Crystal record: Ni7Ga (I4/mmm)

Ni7Ga was derived from Fe7Ga (I4/mmm) by replacing Fe by Ni.

Method
We optimised the atoms and lattice with plane-wave PBEsol in our DFT code, keeping the symmetry. We then ran rMS-RPBEl (VASP) on the result. For comparison we relaxed it with the hybrid HSE06 (our DFT code) and the machine-learned potential MACE-MPA-0.

Computing times, on virtual CPUs of a shared AMD EPYC server
Method | k-points | One run
PBEsol (our DFT code) | 10×10×10 | 96 s on 1 CPU
rMS-RPBEl (VASP) | 10×10×10 | not given
r2SCAN (our DFT code) | 10×10×10 | 83 s on 1 CPU
HSE06 (our DFT code) | 8×8×8 | 52 s on 16 CPUs
HSEsol (our DFT code) | 8×8×8 | 56 s on 16 CPUs
MACE-MPA-0 | n/a | under 1 s on 1 CPU
PBEsol+DMFT (w2dynamics) | 12×12×12 | not given
One run is the wall time to compute the 8-atom cell from scratch, at fixed geometry with those k-points, plus any analysis of its bands, orbitals and charges, which differs between methods. DMFT's k-points and times are for primitive cells, which can have fewer atoms, and one run covers its bands and all the iterations of its loop.

The cell's proportions changed by 41% as it relaxed. HSE06 tends to make a metal's bands too wide and its moments too large, so a GGA is often nearer to measurement. rMS-RPBEl is a regularised meta-GGA “made simple”, meant for molecules on metals. The density of states is a broadened average over interpolated bands, and can be 20% or more from the value at the Fermi level itself. Bulk Ni7Ga was computed with parallel spins. At its relaxed geometry under PBEsol, one antiparallel start ends within 15 meV per magnetic atom, so the true order is left open.

Structure
{"space_group": "I4/mmm (No. 139)", "abc_angstrom": [3.496, 3.496, 13.963], "angles": [90, 90, 90], "sites": [["Ni", "2a", 0, 0, 0], ["Ni", "4e", 0, 0, 0.249], ["Ni", "8g", 0, 0.5, 0.1276], ["Ga", "2b", 0, 0, 0.5]]}

Properties
Formation energy (eV/atom): PBEsol gives −0.152, MACE-MPA-0 gives −0.129
Spin moment per atom (μB): PBEsol gives 0.32, HSE06 gives 0.64, rMS-RPBEl gives 0.44
Volume per atom (Å³): PBEsol gives 10.66, MACE-MPA-0 gives 11.19
Bulk modulus (GPa): PBEsol gives 220, MACE-MPA-0 gives 188
Density of states at E_F (states/eV per atom): PBEsol gives 1.31, HSE06 gives 0.25, rMS-RPBEl gives 0.99
Shear modulus (GPa): PBEsol gives 96, MACE-MPA-0 gives 80

It has no band gap in PBEsol, and the states at the Fermi level are mainly Ni d. It has none in HSE06 or HSEsol either. Dynamical mean-field theory (PBEsol+DMFT in w2dynamics; U = 8.5 eV and J = 0.93 eV on Ni d) describes the paramagnet at 600 K. Such results depend on U and J. The paramagnet is a Fermi liquid. It has a mass enhancement of 2.0 and no large unscreened d moment.

Stability
At 0 K, PBEsol finds no imaginary vibration at the zone centre.